Monoclinic Ca2Ge2TeSe3 from first principles

This crystal was modelled from CaGeTe2 (R-3m) by replacing 75% of the Te by Se in an ordered pattern.

Our DFT code relaxed the cell in r2SCAN, with our DFT code's soft PAW datasets, plane waves to 500 eV, Gaussian smearing of 0.02 eV. That geometry also served for the hybrid HSE06 (VASP). A copy was also relaxed with PBEsol (our DFT code).

Computing times, on virtual CPUs of a shared AMD EPYC server
Method | k-points | One run
r2SCAN (our DFT code) | 6×4×4 | 83 s on 1 CPU
PBEsol (our DFT code) | 6×4×4 | 58 s on 1 CPU
GLLB-SC (GPAW) | 6×4×4 | not given
rMGGAC (VASP) | 6×4×4 | not given
HSE06 (VASP) | 3×2×2 | not given
DD-r2SCANH (VASP) | 3×2×2 | not given
One run is the wall time to compute the 8-atom cell from scratch, at fixed geometry with those k-points, plus any analysis of its bands, orbitals and charges, which differs between methods. One run of DD-r2SCANH (VASP) leaves out the run for its permittivity.

Spin-orbit coupling is left out of the properties listed below, though the crystal holds Te. A review of the runs doubts the band gap from rMGGAC (VASP), as the run may have ended in a false, metastable or unconverged electronic or spin state.

The crystal is monoclinic (Pm). Its primitive cell in POSCAR format:
Ca2Ge2TeSe3
1.0
-2.0859 -3.6129 0
-6.3472 3.6646 -0.0074
2.1097 -1.218 -6.8682
Ca Ge Te Se
2 2 1 3
Direct
0 0.0002 0.9891
0.5 0.4812 0.9875
0.5 0.0294 0.4826
0 0.516 0.5271
0 0.7559 0.271
0.5 0.2397 0.2532
0 0.2481 0.7447
0.5 0.7296 0.7447

Property | r2SCAN | HSE06 | PBEsol
Band gap (eV) | 1.56 | 1.88 | 1.31
Formation energy (eV/atom) | −1.081 | n/a | −0.998
Volume per atom (Å³) | 26.26 | n/a | 25.01
Bulk modulus (GPa) | n/a | n/a | 53
Harmonic-mean electron mass (m_e) | 0.271 | n/a | 0.202
Harmonic-mean hole mass (m_e) | 0.53 | n/a | 0.50

In r2SCAN the gap is direct in this ordered cell; the valence edge is mainly Se p, Te p and Ge s; the conduction edge is mainly Ge p. GLLB-SC in the program GPAW disagrees on the harmonic-mean hole mass, giving 0.77 m_e.

At 0 K, r2SCAN finds a vibration that is very soft or unstable, though PBEsol finds no imaginary vibration at the zone centre. Its r2SCAN energy of mixing from CaGeTe2 and CaGeSe2 in the R-3m structure is +13 meV/atom.